Relaxed structures: ZrCd

Films of ZrCd were cut with (001), (100), (110) or (101) faces. Each has the bulk's composition, and bare surfaces. The in-plane lattice was held at the bulk's, and all atoms relaxed.

ZrCd (P4/nmm), relaxed in r2SCAN:
{"group": "P4/nmm", "origin": 2, "cell": {"a": 3.113, "c": 9.004}, "sites": [["Cd", "2c", 0.25, 0.25, 0.3817], ["Zr", "2c", 0.25, 0.25, 0.8732]]}

ZrCd (P4/nmm), relaxed in PBEsol:
{"group": "P4/nmm", "origin": 2, "cell": {"a": 3.07, "c": 8.927}, "sites": [["Cd", "2c", 0.25, 0.25, 0.3813], ["Zr", "2c", 0.25, 0.25, 0.8731]]}

ZrCd (P4/nmm), relaxed in r2SCAN+SOC:
{"group": "P4/nmm", "origin": 2, "cell": {"a": 3.115, "c": 8.988}, "sites": [["Cd", "2c", 0.25, 0.25, 0.3818], ["Zr", "2c", 0.25, 0.25, 0.8729]]}

The (001) surface of ZrCd (P4/nmm), 8.9 Å film, relaxed in r2SCAN:
4
Lattice="3.1135 0 0 0 3.1135 0 0 0 19.6757" pbc="T T F"
Zr 1.557 0 6.598
Cd 0 1.557 8.76
Cd 1.557 0 10.916
Zr 0 1.557 13.077

The (001) surface of ZrCd (P4/nmm), 8.9 Å film, relaxed in PBEsol:
4
Lattice="3.0704 0 0 0 3.0704 0 0 0 19.6757" pbc="T T F"
Zr 1.535 0 6.629
Cd 0 1.535 8.769
Cd 1.535 0 10.906
Zr 0 1.535 13.047

The (001) surface of ZrCd (P4/nmm), 8.9 Å film, relaxed in r2SCAN+SOC:
4
Lattice="3.1152 0 0 0 3.1152 0 0 0 19.6757" pbc="T T F"
Zr 1.558 0 6.605
Cd 0 1.558 8.763
Cd 1.558 0 10.912
Zr 0 1.558 13.07

The (100) surface of ZrCd (P4/nmm), 9.2 Å film, relaxed in r2SCAN:
12
Lattice="3.1135 0 0 0 9.0042 0 0 0 20.669" pbc="T T F"
Cd 1.557 5.764 6.52
Zr 1.557 0.785 6.567
Cd 0 3.34 7.584
Zr 0 7.819 8.162
Zr 1.557 1.196 9.483
Cd 1.557 5.514 9.664
Cd 0 3.49 11.005
Zr 0 7.808 11.186
Zr 1.557 1.186 12.507
Cd 1.557 5.665 13.085
Cd 0 3.24 14.149
Zr 0 8.219 14.102

The (100) surface of ZrCd (P4/nmm), 9.2 Å film, relaxed in PBEsol:
12
Lattice="3.0704 0 0 0 8.928 0 0 0 20.669" pbc="T T F"
Cd 1.535 5.729 6.538
Zr 1.535 0.84 6.659
Cd 0 3.346 7.7
Zr 0 7.76 8.185
Zr 1.535 1.191 9.526
Cd 1.535 5.459 9.635
Cd 0 3.469 11.034
Zr 0 7.737 11.143
Zr 1.535 1.168 12.484
Cd 1.535 5.582 12.969
Zr 0 8.088 14.01
Cd 0 3.199 14.131

The (100) surface of ZrCd (P4/nmm), 9.2 Å film, relaxed in r2SCAN+SOC:
12
Lattice="3.1152 0 0 0 8.9878 0 0 0 20.669" pbc="T T F"
Cd 1.558 5.757 6.512
Zr 1.558 0.792 6.566
Cd 0 3.341 7.589
Zr 0 7.804 8.158
Zr 1.558 1.197 9.485
Cd 1.558 5.5 9.656
Cd 0 3.487 11.013
Zr 0 7.791 11.184
Zr 1.558 1.183 12.511
Cd 1.558 5.646 13.08
Zr 0 8.195 14.103
Cd 0 3.231 14.157

The (110) surface of ZrCd (P4/nmm), 8.7 Å film, relaxed in r2SCAN:
16
Lattice="9.0042 0 0 0 4.4031 0 0 0 19.5073" pbc="T T F"
Zr 1.172 1.101 6.549
Cd 5.538 1.101 6.499
Cd 3.466 3.302 6.499
Zr 7.832 3.302 6.549
Zr 7.864 1.101 8.602
Zr 1.14 3.302 8.602
Cd 3.411 1.101 8.689
Cd 5.593 3.302 8.689
Cd 5.593 1.101 10.819
Cd 3.411 3.302 10.819
Zr 1.14 1.101 10.905
Zr 7.864 3.302 10.905
Cd 3.466 1.101 13.009
Zr 7.832 1.101 12.958
Zr 1.172 3.302 12.958
Cd 5.538 3.302 13.009

The (110) surface of ZrCd (P4/nmm), 8.7 Å film, relaxed in PBEsol:
16
Lattice="8.928 0 0 0 4.3421 0 0 0 19.5073" pbc="T T F"
Cd 5.502 1.086 6.523
Cd 3.426 3.257 6.523
Zr 1.152 1.086 6.603
Zr 7.776 3.257 6.603
Zr 7.788 1.086 8.629
Zr 1.14 3.257 8.629
Cd 3.389 1.086 8.697
Cd 5.539 3.257 8.697
Cd 5.539 1.086 10.81
Cd 3.389 3.257 10.81
Zr 1.14 1.086 10.879
Zr 7.788 3.257 10.879
Zr 7.776 1.086 12.904
Zr 1.152 3.257 12.904
Cd 3.426 1.086 12.984
Cd 5.502 3.257 12.984

The (110) surface of ZrCd (P4/nmm), 8.7 Å film, relaxed in r2SCAN+SOC:
16
Lattice="8.9878 0 0 0 4.4055 0 0 0 19.5073" pbc="T T F"
Zr 1.172 1.101 6.546
Cd 5.525 1.101 6.496
Cd 3.462 3.304 6.496
Zr 7.816 3.304 6.546
Zr 7.848 1.101 8.602
Zr 1.14 3.304 8.602
Cd 3.406 1.101 8.689
Cd 5.581 3.304 8.689
Cd 5.581 1.101 10.819
Cd 3.406 3.304 10.819
Zr 1.14 1.101 10.906
Zr 7.848 3.304 10.906
Cd 3.462 1.101 13.011
Zr 7.816 1.101 12.961
Zr 1.172 3.304 12.961
Cd 5.525 3.304 13.011

The (101) surface of ZrCd (P4/nmm), 8.7 Å film, relaxed in r2SCAN:
12
Lattice="9.5272 0 0 0 3.1135 0 0 0 20.9899" pbc="T T F"
Zr 8.003 1.557 6.78
Cd 5.083 0 6.986
Cd 2.173 1.557 7.345
Zr 9.42 0 8.891
Zr 6.571 1.557 9.378
Cd 3.609 0 9.741
Cd 1.405 1.557 11.249
Zr 7.971 0 11.612
Zr 5.122 1.557 12.099
Cd 2.841 0 13.645
Cd 9.459 1.557 14.004
Zr 6.539 0 14.21

The (101) surface of ZrCd (P4/nmm), 8.7 Å film, relaxed in PBEsol:
12
Lattice="9.4412 0 0 0 3.0704 0 0 0 20.9899" pbc="T T F"
Zr 7.951 1.535 6.86
Cd 5.058 0 7.026
Cd 2.159 1.535 7.362
Zr 9.363 0 8.942
Zr 6.508 1.535 9.391
Cd 3.558 0 9.714
Cd 1.411 1.535 11.276
Zr 7.902 0 11.599
Zr 5.047 1.535 12.048
Cd 2.81 0 13.627
Cd 9.352 1.535 13.964
Zr 6.46 0 14.13

The (101) surface of ZrCd (P4/nmm), 8.7 Å film, relaxed in r2SCAN+SOC:
12
Lattice="9.5122 0 0 0 3.1152 0 0 0 20.9899" pbc="T T F"
Zr 7.98 1.558 6.777
Cd 5.067 0 6.989
Cd 2.168 1.558 7.35
Zr 9.4 0 8.889
Zr 6.557 1.558 9.377
Cd 3.602 0 9.745
Cd 1.404 1.558 11.244
Zr 7.962 0 11.613
Zr 5.119 1.558 12.101
Cd 2.839 0 13.64
Cd 9.452 1.558 14
Zr 6.538 0 14.213
